Relaxed structures: CaSnO3

Shear strain was applied to CaSnO3 between [1-100] and [11-20]. The strain is the decrease of the right angle between them, in hundredths of a radian. Only the atoms relaxed in the strained cells.

CaSnO3 (R-3), relaxed in r2SCAN+rVV10 (VASP):
{"group": "R-3", "cell": {"a": 5.494, "c": 15.253}, "sites": [["Ca", "6c", 0, 0, 0.1377], ["O", "18f", 0.0197, 0.389, 0.9238], ["Sn", "6c", 0, 0, 0.3456]]}

CaSnO3 (R-3), +0.75% shear strain between [1-100] and [11-20], relaxed in r2SCAN (VASP):
{"group": "P-1", "cell": {"a": 5.498, "b": 5.516, "c": 6.018, "alpha": 62.85, "beta": 62.88, "gamma": 60.32}, "sites": [["Ca", "2i", 0.1384, 0.138, 0.5868], ["O", "2i", 0.0557, 0.4657, 0.7718], ["O", "2i", 0.2936, 0.9432, 0.2278], ["O", "2i", 0.4642, 0.7067, 0.7722], ["Sn", "2i", 0.3457, 0.345, 0.9633]]}

CaSnO3 (R-3), +0.75% shear strain between [1-100] and [11-20], relaxed in PBEsol (VASP):
{"group": "P-1", "cell": {"a": 5.494, "b": 5.512, "c": 5.992, "alpha": 62.75, "beta": 62.78, "gamma": 60.32}, "sites": [["Ca", "2i", 0.1381, 0.1377, 0.5877], ["O", "2i", 0.0555, 0.466, 0.7696], ["O", "2i", 0.2914, 0.9435, 0.2301], ["O", "2i", 0.4645, 0.709, 0.7699], ["Sn", "2i", 0.3461, 0.3454, 0.9619]]}

CaSnO3 (R-3), +1.5% shear strain between [1-100] and [11-20], relaxed in r2SCAN (VASP):
{"group": "P-1", "cell": {"a": 5.48, "b": 5.516, "c": 6.012, "alpha": 62.95, "beta": 63.02, "gamma": 60.65}, "sites": [["Ca", "2i", 0.1391, 0.1383, 0.5868], ["O", "2i", 0.055, 0.4664, 0.7716], ["O", "2i", 0.2939, 0.9429, 0.2278], ["O", "2i", 0.4636, 0.7068, 0.7724], ["Sn", "2i", 0.3458, 0.3444, 0.9633]]}

CaSnO3 (R-3), +1.5% shear strain between [1-100] and [11-20], relaxed in PBEsol (VASP):
{"group": "P-1", "cell": {"a": 5.476, "b": 5.512, "c": 5.987, "alpha": 62.85, "beta": 62.91, "gamma": 60.65}, "sites": [["Ca", "2i", 0.1388, 0.1381, 0.5877], ["O", "2i", 0.0548, 0.4668, 0.7693], ["O", "2i", 0.2916, 0.9431, 0.2301], ["O", "2i", 0.4639, 0.7091, 0.7701], ["Sn", "2i", 0.3462, 0.3448, 0.9619]]}

CaSnO3 (R-3), +2.25% shear strain between [1-100] and [11-20], relaxed in r2SCAN (VASP):
{"group": "P-1", "cell": {"a": 5.462, "b": 5.516, "c": 6.007, "alpha": 63.05, "beta": 63.15, "gamma": 60.97}, "sites": [["Ca", "2i", 0.1398, 0.1386, 0.5868], ["O", "2i", 0.0543, 0.4672, 0.7714], ["O", "2i", 0.2941, 0.9425, 0.2277], ["O", "2i", 0.463, 0.7069, 0.7725], ["Sn", "2i", 0.3459, 0.3438, 0.9633]]}

CaSnO3 (R-3), +2.25% shear strain between [1-100] and [11-20], relaxed in PBEsol (VASP):
{"group": "P-1", "cell": {"a": 5.458, "b": 5.512, "c": 5.981, "alpha": 62.95, "beta": 63.05, "gamma": 60.97}, "sites": [["Ca", "2i", 0.1394, 0.1384, 0.5877], ["O", "2i", 0.0541, 0.4675, 0.7691], ["O", "2i", 0.2919, 0.9428, 0.23], ["O", "2i", 0.4633, 0.7092, 0.7702], ["Sn", "2i", 0.3463, 0.3443, 0.9619]]}

CaSnO3 (R-3), +2.25% shear strain between [1-100] and [11-20], relaxed in r2SCAN+rVV10 (VASP):
{"group": "P-1", "cell": {"a": 5.441, "b": 5.495, "c": 5.977, "alpha": 63.02, "beta": 63.12, "gamma": 60.97}, "sites": [["Ca", "2i", 0.1398, 0.1386, 0.5869], ["O", "2i", 0.0543, 0.4677, 0.7706], ["O", "2i", 0.2939, 0.9424, 0.2286], ["O", "2i", 0.4631, 0.7073, 0.7718], ["Sn", "2i", 0.3459, 0.3439, 0.9632]]}
